Relaxed structures: Ga3Al2P4Sb

Films of Ga3Al2P4Sb with (010) faces were cut to different thicknesses. Each has the bulk's composition, and bare surfaces. Indices refer to the conventional cell of the ordered crystal (Cm). The in-plane lattice was held at the bulk's, and all atoms relaxed.

The (010) surface of Ga3Al2P4Sb (Cm), 3.9 Å film, relaxed in HSE06:
20
Lattice="11.8599 0.0081 0 -2.6314 9.3306 0 0 0 14.9737" pbc="T T F"
Sb 9.46 5.091 5.823
P 8.031 1.259 6.319
P -1.009 8.864 6.395
P 2.858 3.212 6.472
P 4.098 6.891 6.492
Ga 9.673 2.758 7.017
Al -0.76 6.678 7.152
Ga 4.414 4.731 7.302
Al 5.647 8.467 7.25
Ga 3.073 1.076 7.378
Ga 7.688 5.745 7.596
Ga 11.659 0.069 7.672
Al 1.033 3.798 7.723
Al 6.485 2.017 7.822
Ga 2.427 7.42 7.956
P -0.517 2.221 8.482
P 7.473 7.881 8.502
P 6.237 4.203 8.579
P 0.786 5.92 8.655
Sb 4.845 0.422 9.151

The (010) surface of Ga3Al2P4Sb (Cm), 3.9 Å film, relaxed in PBEsol:
20
Lattice="11.8257 0.0022 0 -2.6284 9.3013 0 0 0 14.9737" pbc="T T F"
Sb 9.446 5.065 5.847
P 8.031 1.251 6.279
P -1.013 8.835 6.398
P 2.846 3.2 6.455
P 4.082 6.858 6.462
Ga 9.643 2.74 7.047
Al -0.764 6.661 7.203
Ga 4.391 4.713 7.302
Al 5.614 8.441 7.259
Ga 3.055 1.079 7.385
Ga 7.653 5.731 7.589
Ga 11.618 0.063 7.672
Al 1.015 3.789 7.715
Al 6.463 2.012 7.77
Ga 2.416 7.39 7.927
P -0.517 2.206 8.512
P 7.445 7.852 8.519
P 6.214 4.186 8.575
P 0.804 5.9 8.695
Sb 4.847 0.414 9.127

The (010) surface of Ga3Al2P4Sb (Cm), 3.9 Å film, relaxed in r2SCAN:
20
Lattice="11.8625 -0.0019 0 -2.6398 9.3209 0 0 0 14.9737" pbc="T T F"
Sb 9.456 5.075 5.823
P 8.033 1.25 6.317
P -1.013 8.858 6.407
P 2.862 3.205 6.487
P 4.085 6.875 6.505
Ga 9.669 2.745 7.012
Al -0.766 6.671 7.157
Al 5.641 8.45 7.247
Ga 4.411 4.723 7.309
Ga 3.074 1.074 7.386
Ga 7.686 5.733 7.588
Ga 11.662 0.061 7.665
Al 1.03 3.791 7.727
Al 6.485 2.009 7.817
Ga 2.418 7.406 7.962
P -0.526 2.216 8.468
P 7.473 7.864 8.487
P 6.238 4.197 8.566
P 0.782 5.911 8.656
Sb 4.845 0.416 9.151

The (010) surface of Ga3Al2P4Sb (Cm), 5.9 Å film, relaxed in HSE06:
30
Lattice="11.8599 0.0081 0 -2.6314 9.3306 0 0 0 16.9473" pbc="T T F"
Sb 9.187 5.146 6.04
P -1.388 8.918 6.339
P 7.98 1.317 6.356
P 2.563 3.383 6.369
P 4.03 6.915 6.352
Ga 2.914 1.13 6.802
Ga 9.762 2.721 6.831
Ga 4.434 4.689 6.898
Al -0.749 6.74 6.851
Al 5.734 8.417 6.91
Sb 4.805 0.424 8.474
Al 7 1.861 8.474
P -0.467 2.235 8.474
Al 1.446 3.71 8.474
P 6.127 4.119 8.474
Ga 8.042 5.566 8.474
P 0.832 6.038 8.474
Ga 2.927 7.233 8.474
P 7.413 7.882 8.474
Ga -2.464 9.254 8.474
Ga 4.434 4.689 10.05
Al 5.734 8.417 10.038
Ga 2.914 1.13 10.145
Ga 9.762 2.721 10.116
Al -0.749 6.74 10.097
P 7.98 1.317 10.592
P 2.563 3.383 10.579
P 4.03 6.915 10.595
P -1.388 8.918 10.608
Sb 9.187 5.146 10.907

The (010) surface of Ga3Al2P4Sb (Cm), 5.9 Å film, relaxed in PBEsol:
30
Lattice="11.8257 0.0022 0 -2.6284 9.3013 0 0 0 16.9473" pbc="T T F"
Sb 9.139 5.123 6.046
P 7.951 1.315 6.339
P 4.004 6.886 6.342
P -1.402 8.898 6.333
P 2.552 3.373 6.36
Ga 2.897 1.128 6.826
Ga 9.728 2.708 6.849
Ga 4.416 4.672 6.915
Al -0.759 6.721 6.869
Al 5.708 8.389 6.926
Sb 4.807 0.415 8.474
Al 7.011 1.854 8.474
P -0.462 2.22 8.474
Al 1.454 3.688 8.474
P 6.114 4.105 8.474
Ga 8.026 5.541 8.474
P 0.843 6.016 8.474
Ga 2.942 7.192 8.474
P 7.404 7.85 8.474
Ga -2.446 9.22 8.474
Ga 4.416 4.672 10.032
Al 5.708 8.389 10.022
Ga 2.897 1.128 10.121
Ga 9.728 2.708 10.098
Al -0.759 6.721 10.078
P 7.951 1.315 10.608
P 2.552 3.373 10.587
P 4.004 6.886 10.605
P -1.402 8.898 10.614
Sb 9.139 5.123 10.901

The (010) surface of Ga3Al2P4Sb (Cm), 5.9 Å film, relaxed in r2SCAN:
30
Lattice="11.8625 -0.0019 0 -2.6398 9.3209 0 0 0 16.9473" pbc="T T F"
Sb 9.181 5.127 6.04
P -1.398 8.915 6.344
P 7.987 1.306 6.357
P 2.566 3.375 6.372
P 4.026 6.898 6.357
Ga 2.909 1.129 6.808
Ga 9.761 2.708 6.833
Al -0.755 6.735 6.846
Ga 4.431 4.679 6.902
Al 5.734 8.398 6.907
Sb 4.803 0.419 8.474
Al 7.004 1.854 8.474
P -0.476 2.233 8.474
Al 1.438 3.704 8.474
P 6.125 4.111 8.474
Ga 8.039 5.552 8.474
P 0.824 6.033 8.474
Ga 2.922 7.22 8.474
P 7.411 7.864 8.474
Ga -2.476 9.25 8.474
Ga 4.431 4.679 10.045
Al 5.734 8.398 10.041
Ga 2.909 1.129 10.14
Ga 9.761 2.708 10.114
Al -0.755 6.735 10.102
P 7.987 1.306 10.591
P 2.566 3.375 10.575
P 4.026 6.898 10.591
P -1.398 8.915 10.604
Sb 9.181 5.127 10.907

The (010) surface of Ga3Al2P4Sb (Cm), 7.9 Å film, relaxed in HSE06:
40
Lattice="11.8599 0.0081 0 -2.6314 9.3306 0 0 0 18.921" pbc="T T F"
Sb 9.21 5.134 5.976
P 2.537 3.373 6.338
P 4.032 6.925 6.344
P 7.977 1.345 6.351
P -1.394 8.899 6.365
Ga 2.875 1.135 6.868
Ga 9.725 2.747 6.948
Ga 4.354 4.707 6.972
Al -0.809 6.731 6.969
Al 5.662 8.468 7.027
Ga 7.896 5.635 8.258
Al 6.897 1.935 8.359
Al 1.398 3.691 8.387
Ga 2.832 7.266 8.352
Ga -2.519 9.263 8.415
Sb 4.744 0.444 8.494
P -0.504 2.23 8.547
P 6.042 4.165 8.492
P 0.814 6.016 8.52
P 7.339 7.934 8.546
P 8.059 1.355 10.401
P 2.725 3.264 10.375
Sb 9.359 5.114 10.427
P 4.111 6.899 10.374
P -1.204 8.827 10.429
Ga 4.727 4.602 10.506
Al 6.012 8.36 10.534
Ga 10.077 2.604 10.569
Al -0.348 6.596 10.562
Ga 3.281 0.966 10.663
Ga 11.6 0.045 11.949
Al 1.048 3.799 11.894
Al 6.437 2.07 11.952
Ga 2.479 7.408 11.973
Ga 7.49 5.805 12.053
P -0.583 2.256 12.577
P 5.852 4.237 12.556
P 0.732 6.006 12.57
P 7.151 8.043 12.583
Sb 4.596 0.465 12.945
